Relaxed structures: CdZn4Se4Te

Biaxial strain was applied to CdZn4Se4Te in the (11-20) plane. Positive strain is tensile. Indices refer to the conventional cell of the ordered crystal (R3m). The atoms and the rest of the lattice relaxed, so that the only stress is the imposed one.

CdZn4Se4Te (R3m), relaxed in SOGGA (VASP):
{"group": "R3m", "cell": {"a": 4.071, "c": 50.685}, "sites": [["Cd", "3a", 0, 0, 0.0052], ["Se", "3a", 0, 0, 0.0564], ["Se", "3a", 0, 0, 0.2454], ["Se", "3a", 0, 0, 0.4527], ["Se", "3a", 0, 0, 0.849], ["Te", "3a", 0, 0, 0.645], ["Zn", "3a", 0, 0, 0.1973], ["Zn", "3a", 0, 0, 0.4047], ["Zn", "3a", 0, 0, 0.5935], ["Zn", "3a", 0, 0, 0.801]]}

CdZn4Se4Te (R3m), relaxed in r2SCAN+SOC (our DFT code):
{"group": "R3m", "cell": {"a": 4.112, "c": 51.154}, "sites": [["Cd", "3a", 0, 0, 0.9949], ["Se", "3a", 0, 0, 0.151], ["Se", "3a", 0, 0, 0.5473], ["Se", "3a", 0, 0, 0.7547], ["Se", "3a", 0, 0, 0.9436], ["Te", "3a", 0, 0, 0.355], ["Zn", "3a", 0, 0, 0.199], ["Zn", "3a", 0, 0, 0.4064], ["Zn", "3a", 0, 0, 0.5953], ["Zn", "3a", 0, 0, 0.8027]]}

CdZn4Se4Te (R3m), -1.6% biaxial strain in the (11-20) plane, relaxed in r2SCAN (our DFT code):
{"group": "Cm", "cell": {"a": 7.011, "b": 4.168, "c": 16.929, "beta": 97.94}, "sites": [["Cd", "2a", 0.0096, 0, 0.0149], ["Se", "2a", 0.0514, 0, 0.1699], ["Se", "2a", 0.2466, 0, 0.7363], ["Se", "2a", 0.3481, 0.5, 0.5475], ["Se", "2a", 0.45, 0, 0.3587], ["Te", "2a", 0.1443, 0.5, 0.9353], ["Zn", "2a", 0.0977, 0.5, 0.7801], ["Zn", "2a", 0.1991, 0, 0.5912], ["Zn", "2a", 0.301, 0.5, 0.4024], ["Zn", "2a", 0.4022, 0, 0.2136]]}

CdZn4Se4Te (R3m), -1.6% biaxial strain in the (11-20) plane, relaxed in PBEsol (our DFT code):
{"group": "Cm", "cell": {"a": 6.962, "b": 4.143, "c": 16.826, "beta": 97.93}, "sites": [["Cd", "2a", 0.0087, 0, 0.0152], ["Se", "2a", 0.0515, 0, 0.1698], ["Se", "2a", 0.2467, 0, 0.7366], ["Se", "2a", 0.3483, 0.5, 0.5476], ["Se", "2a", 0.4502, 0, 0.3587], ["Te", "2a", 0.1431, 0.5, 0.9354], ["Zn", "2a", 0.0979, 0.5, 0.78], ["Zn", "2a", 0.1995, 0, 0.5911], ["Zn", "2a", 0.3015, 0.5, 0.4023], ["Zn", "2a", 0.4027, 0, 0.2133]]}

CdZn4Se4Te (R3m), -1.6% biaxial strain in the (11-20) plane, relaxed in SOGGA (VASP):
{"group": "Cm", "cell": {"a": 6.938, "b": 4.13, "c": 16.785, "beta": 97.92}, "sites": [["Cd", "2a", 0.0092, 0, 0.0155], ["Se", "2a", 0.0506, 0, 0.1701], ["Se", "2a", 0.2471, 0, 0.7365], ["Se", "2a", 0.3483, 0.5, 0.5476], ["Se", "2a", 0.45, 0, 0.3588], ["Te", "2a", 0.1431, 0.5, 0.9351], ["Zn", "2a", 0.0986, 0.5, 0.7797], ["Zn", "2a", 0.1997, 0, 0.591], ["Zn", "2a", 0.3014, 0.5, 0.4023], ["Zn", "2a", 0.4019, 0, 0.2135]]}

CdZn4Se4Te (R3m), -1.6% biaxial strain in the (11-20) plane, relaxed in HSE06 (our DFT code):
{"group": "Cm", "cell": {"a": 7.051, "b": 4.191, "c": 16.998, "beta": 97.95}, "sites": [["Cd", "2a", 0.009, 0, 0.0143], ["Se", "2a", 0.0518, 0, 0.169], ["Se", "2a", 0.246, 0, 0.737], ["Se", "2a", 0.3481, 0.5, 0.5476], ["Se", "2a", 0.4506, 0, 0.3583], ["Te", "2a", 0.1444, 0.5, 0.9363], ["Zn", "2a", 0.097, 0.5, 0.7808], ["Zn", "2a", 0.199, 0, 0.5916], ["Zn", "2a", 0.3015, 0.5, 0.4023], ["Zn", "2a", 0.4026, 0, 0.2129]]}

CdZn4Se4Te (R3m), -0.8% biaxial strain in the (11-20) plane, relaxed in r2SCAN (our DFT code):
{"group": "Cm", "cell": {"a": 7.068, "b": 4.14, "c": 17.067, "beta": 97.94}, "sites": [["Cd", "2a", 0.0071, 0, 0.015], ["Se", "2a", 0.0542, 0, 0.1695], ["Se", "2a", 0.2458, 0, 0.7361], ["Se", "2a", 0.3485, 0.5, 0.5472], ["Se", "2a", 0.4515, 0, 0.3584], ["Te", "2a", 0.1446, 0.5, 0.9352], ["Zn", "2a", 0.0954, 0.5, 0.7805], ["Zn", "2a", 0.1981, 0, 0.5916], ["Zn", "2a", 0.301, 0.5, 0.4027], ["Zn", "2a", 0.4037, 0, 0.2139]]}

CdZn4Se4Te (R3m), -0.8% biaxial strain in the (11-20) plane, relaxed in PBEsol (our DFT code):
{"group": "Cm", "cell": {"a": 7.018, "b": 4.114, "c": 16.963, "beta": 97.93}, "sites": [["Cd", "2a", 0.007, 0, 0.0153], ["Se", "2a", 0.0541, 0, 0.1693], ["Se", "2a", 0.2459, 0, 0.7364], ["Se", "2a", 0.3486, 0.5, 0.5473], ["Se", "2a", 0.4515, 0, 0.3583], ["Te", "2a", 0.1441, 0.5, 0.9353], ["Zn", "2a", 0.0956, 0.5, 0.7804], ["Zn", "2a", 0.1983, 0, 0.5915], ["Zn", "2a", 0.3012, 0.5, 0.4026], ["Zn", "2a", 0.4038, 0, 0.2136]]}

CdZn4Se4Te (R3m), -0.8% biaxial strain in the (11-20) plane, relaxed in SOGGA (VASP):
{"group": "Cm", "cell": {"a": 6.994, "b": 4.1, "c": 16.921, "beta": 97.92}, "sites": [["Cd", "2a", 0.0071, 0, 0.0155], ["Se", "2a", 0.0539, 0, 0.1696], ["Se", "2a", 0.2462, 0, 0.7363], ["Se", "2a", 0.3486, 0.5, 0.5473], ["Se", "2a", 0.4514, 0, 0.3585], ["Te", "2a", 0.1439, 0.5, 0.935], ["Zn", "2a", 0.0959, 0.5, 0.7801], ["Zn", "2a", 0.1983, 0, 0.5914], ["Zn", "2a", 0.3012, 0.5, 0.4026], ["Zn", "2a", 0.4036, 0, 0.2137]]}

CdZn4Se4Te (R3m), -0.8% biaxial strain in the (11-20) plane, relaxed in HSE06 (our DFT code):
{"group": "Cm", "cell": {"a": 7.108, "b": 4.163, "c": 17.136, "beta": 97.95}, "sites": [["Cd", "2a", 0.0068, 0, 0.0143], ["Se", "2a", 0.0541, 0, 0.1685], ["Se", "2a", 0.2457, 0, 0.7368], ["Se", "2a", 0.3486, 0.5, 0.5473], ["Se", "2a", 0.4516, 0, 0.358], ["Te", "2a", 0.1449, 0.5, 0.9362], ["Zn", "2a", 0.0952, 0.5, 0.7812], ["Zn", "2a", 0.1982, 0, 0.5919], ["Zn", "2a", 0.3012, 0.5, 0.4026], ["Zn", "2a", 0.4037, 0, 0.2132]]}

CdZn4Se4Te (R3m), +0.8% biaxial strain in the (11-20) plane, relaxed in r2SCAN (our DFT code):
{"group": "Cm", "cell": {"a": 7.182, "b": 4.088, "c": 17.342, "beta": 97.94}, "sites": [["Cd", "2a", 0.0033, 0, 0.0151], ["Se", "2a", 0.0581, 0, 0.1687], ["Se", "2a", 0.2449, 0, 0.7357], ["Se", "2a", 0.3493, 0.5, 0.5467], ["Se", "2a", 0.4537, 0, 0.3578], ["Te", "2a", 0.1457, 0.5, 0.9351], ["Zn", "2a", 0.0921, 0.5, 0.7812], ["Zn", "2a", 0.1966, 0, 0.5922], ["Zn", "2a", 0.3009, 0.5, 0.4033], ["Zn", "2a", 0.4054, 0, 0.2143]]}

CdZn4Se4Te (R3m), +0.8% biaxial strain in the (11-20) plane, relaxed in PBEsol (our DFT code):
{"group": "Cm", "cell": {"a": 7.131, "b": 4.057, "c": 17.236, "beta": 97.93}, "sites": [["Cd", "2a", 0.4966, 0.5, 0.9845], ["Se", "2a", 0.0463, 0.5, 0.6424], ["Se", "2a", 0.1506, 0, 0.4532], ["Se", "2a", 0.255, 0.5, 0.264], ["Se", "2a", 0.442, 0.5, 0.8316], ["Te", "2a", 0.3539, 0, 0.0648], ["Zn", "2a", 0.0948, 0.5, 0.786], ["Zn", "2a", 0.1992, 0, 0.5969], ["Zn", "2a", 0.3035, 0.5, 0.4078], ["Zn", "2a", 0.408, 0, 0.2188]]}

CdZn4Se4Te (R3m), +0.8% biaxial strain in the (11-20) plane, relaxed in SOGGA (VASP):
{"group": "Cm", "cell": {"a": 7.107, "b": 4.042, "c": 17.194, "beta": 97.92}, "sites": [["Cd", "2a", 0.0037, 0, 0.0157], ["Se", "2a", 0.0583, 0, 0.1687], ["Se", "2a", 0.2449, 0, 0.7359], ["Se", "2a", 0.3494, 0.5, 0.5468], ["Se", "2a", 0.4537, 0, 0.3578], ["Te", "2a", 0.1462, 0.5, 0.9348], ["Zn", "2a", 0.0917, 0.5, 0.781], ["Zn", "2a", 0.1963, 0, 0.5921], ["Zn", "2a", 0.3006, 0.5, 0.4032], ["Zn", "2a", 0.4052, 0, 0.2142]]}

CdZn4Se4Te (R3m), +0.8% biaxial strain in the (11-20) plane, relaxed in HSE06 (our DFT code):
{"group": "Cm", "cell": {"a": 7.223, "b": 4.112, "c": 17.412, "beta": 97.95}, "sites": [["Cd", "2a", 0.497, 0.5, 0.9856], ["Se", "2a", 0.0465, 0.5, 0.6426], ["Se", "2a", 0.1505, 0, 0.4532], ["Se", "2a", 0.2546, 0.5, 0.2636], ["Se", "2a", 0.4426, 0.5, 0.8323], ["Te", "2a", 0.3541, 0, 0.0639], ["Zn", "2a", 0.0951, 0.5, 0.7864], ["Zn", "2a", 0.1991, 0, 0.5969], ["Zn", "2a", 0.3032, 0.5, 0.4075], ["Zn", "2a", 0.4073, 0, 0.2181]]}

CdZn4Se4Te (R3m), +1.6% biaxial strain in the (11-20) plane, relaxed in r2SCAN (our DFT code):
{"group": "Cm", "cell": {"a": 7.239, "b": 4.065, "c": 17.48, "beta": 97.94}, "sites": [["Cd", "2a", 0.0017, 0, 0.0151], ["Se", "2a", 0.0594, 0, 0.1683], ["Se", "2a", 0.2448, 0, 0.7355], ["Se", "2a", 0.3497, 0.5, 0.5465], ["Se", "2a", 0.4544, 0, 0.3575], ["Te", "2a", 0.1462, 0.5, 0.935], ["Zn", "2a", 0.0911, 0.5, 0.7815], ["Zn", "2a", 0.196, 0, 0.5925], ["Zn", "2a", 0.3008, 0.5, 0.4035], ["Zn", "2a", 0.4059, 0, 0.2145]]}

CdZn4Se4Te (R3m), +1.6% biaxial strain in the (11-20) plane, relaxed in PBEsol (our DFT code):
{"group": "Cm", "cell": {"a": 7.188, "b": 4.031, "c": 17.373, "beta": 97.93}, "sites": [["Cd", "2a", 0.498, 0.5, 0.9843], ["Se", "2a", 0.0455, 0.5, 0.6426], ["Se", "2a", 0.1502, 0, 0.4535], ["Se", "2a", 0.2551, 0.5, 0.2642], ["Se", "2a", 0.4405, 0.5, 0.8319], ["Te", "2a", 0.353, 0, 0.0648], ["Zn", "2a", 0.0944, 0.5, 0.7857], ["Zn", "2a", 0.1996, 0, 0.5967], ["Zn", "2a", 0.3043, 0.5, 0.4076], ["Zn", "2a", 0.4093, 0, 0.2186]]}

CdZn4Se4Te (R3m), +1.6% biaxial strain in the (11-20) plane, relaxed in SOGGA (VASP):
{"group": "Cm", "cell": {"a": 7.163, "b": 4.016, "c": 17.331, "beta": 97.92}, "sites": [["Cd", "2a", 0.498, 0.5, 0.9841], ["Se", "2a", 0.0454, 0.5, 0.6425], ["Se", "2a", 0.15, 0, 0.4535], ["Se", "2a", 0.255, 0.5, 0.2643], ["Se", "2a", 0.4405, 0.5, 0.8317], ["Te", "2a", 0.353, 0, 0.0652], ["Zn", "2a", 0.0947, 0.5, 0.7855], ["Zn", "2a", 0.1997, 0, 0.5966], ["Zn", "2a", 0.3043, 0.5, 0.4077], ["Zn", "2a", 0.4094, 0, 0.2188]]}

CdZn4Se4Te (R3m), +1.6% biaxial strain in the (11-20) plane, relaxed in r2SCAN+SOC (our DFT code):
{"group": "Cm", "cell": {"a": 7.237, "b": 4.063, "c": 17.491, "beta": 97.93}, "sites": [["Cd", "2a", 0.0018, 0, 0.0154], ["Se", "2a", 0.0595, 0, 0.1684], ["Se", "2a", 0.2448, 0, 0.7354], ["Se", "2a", 0.3497, 0.5, 0.5464], ["Se", "2a", 0.4545, 0, 0.3575], ["Te", "2a", 0.1462, 0.5, 0.935], ["Zn", "2a", 0.0909, 0.5, 0.7812], ["Zn", "2a", 0.196, 0, 0.5923], ["Zn", "2a", 0.3008, 0.5, 0.4035], ["Zn", "2a", 0.406, 0, 0.2146]]}

CdZn4Se4Te (R3m), +1.6% biaxial strain in the (11-20) plane, relaxed in HSE06 (our DFT code):
{"group": "Cm", "cell": {"a": 7.28, "b": 4.09, "c": 17.55, "beta": 97.95}, "sites": [["Cd", "2a", 0.0015, 0, 0.0144], ["Se", "2a", 0.0586, 0, 0.1674], ["Se", "2a", 0.2453, 0, 0.7363], ["Se", "2a", 0.3498, 0.5, 0.5466], ["Se", "2a", 0.4541, 0, 0.3571], ["Te", "2a", 0.1465, 0.5, 0.9362], ["Zn", "2a", 0.0917, 0.5, 0.7823], ["Zn", "2a", 0.1964, 0, 0.5928], ["Zn", "2a", 0.3007, 0.5, 0.4033], ["Zn", "2a", 0.4054, 0, 0.2137]]}

CdZn4Se4Te (R3m), +1.6% biaxial strain in the (11-20) plane, other dimensions held, relaxed in r2SCAN (our DFT code):
{"group": "Cm", "cell": {"a": 7.239, "b": 4.114, "c": 17.48, "beta": 97.94}, "sites": [["Cd", "2a", 0.497, 0.5, 0.9853], ["Se", "2a", 0.0464, 0.5, 0.6424], ["Se", "2a", 0.1507, 0, 0.4534], ["Se", "2a", 0.2549, 0.5, 0.2643], ["Se", "2a", 0.4421, 0.5, 0.8316], ["Te", "2a", 0.3542, 0, 0.0646], ["Zn", "2a", 0.0946, 0.5, 0.7857], ["Zn", "2a", 0.1991, 0, 0.5967], ["Zn", "2a", 0.3033, 0.5, 0.4076], ["Zn", "2a", 0.4076, 0, 0.2185]]}

CdZn4Se4Te (R3m), +1.6% biaxial strain in the (11-20) plane, other dimensions held, relaxed in PBEsol (our DFT code):
{"group": "Cm", "cell": {"a": 7.188, "b": 4.085, "c": 17.373, "beta": 97.93}, "sites": [["Cd", "2a", 0.0032, 0, 0.0151], ["Se", "2a", 0.0578, 0, 0.1681], ["Se", "2a", 0.2451, 0, 0.736], ["Se", "2a", 0.3494, 0.5, 0.5467], ["Se", "2a", 0.4535, 0, 0.3575], ["Te", "2a", 0.1463, 0.5, 0.9356], ["Zn", "2a", 0.0922, 0.5, 0.7814], ["Zn", "2a", 0.1965, 0, 0.5923], ["Zn", "2a", 0.3007, 0.5, 0.4032], ["Zn", "2a", 0.4051, 0, 0.214]]}

CdZn4Se4Te (R3m), +1.6% biaxial strain in the (11-20) plane, other dimensions held, relaxed in SOGGA (VASP):
{"group": "Cm", "cell": {"a": 7.163, "b": 4.071, "c": 17.331, "beta": 97.92}, "sites": [["Cd", "2a", 0.0032, 0, 0.0153], ["Se", "2a", 0.058, 0, 0.1683], ["Se", "2a", 0.2451, 0, 0.7359], ["Se", "2a", 0.3494, 0.5, 0.5467], ["Se", "2a", 0.4537, 0, 0.3576], ["Te", "2a", 0.1461, 0.5, 0.9352], ["Zn", "2a", 0.0921, 0.5, 0.7813], ["Zn", "2a", 0.1965, 0, 0.5923], ["Zn", "2a", 0.3008, 0.5, 0.4032], ["Zn", "2a", 0.4051, 0, 0.2142]]}

CdZn4Se4Te (R3m), +1.6% biaxial strain in the (11-20) plane, other dimensions held, relaxed in HSE06 (our DFT code):
{"group": "Cm", "cell": {"a": 7.28, "b": 4.137, "c": 17.55, "beta": 97.95}, "sites": [["Cd", "2a", 0.4973, 0.5, 0.9859], ["Se", "2a", 0.0466, 0.5, 0.6428], ["Se", "2a", 0.1505, 0, 0.4532], ["Se", "2a", 0.2545, 0.5, 0.2636], ["Se", "2a", 0.4427, 0.5, 0.8326], ["Te", "2a", 0.3539, 0, 0.0635], ["Zn", "2a", 0.095, 0.5, 0.7865], ["Zn", "2a", 0.1991, 0, 0.5969], ["Zn", "2a", 0.303, 0.5, 0.4073], ["Zn", "2a", 0.4072, 0, 0.2178]]}
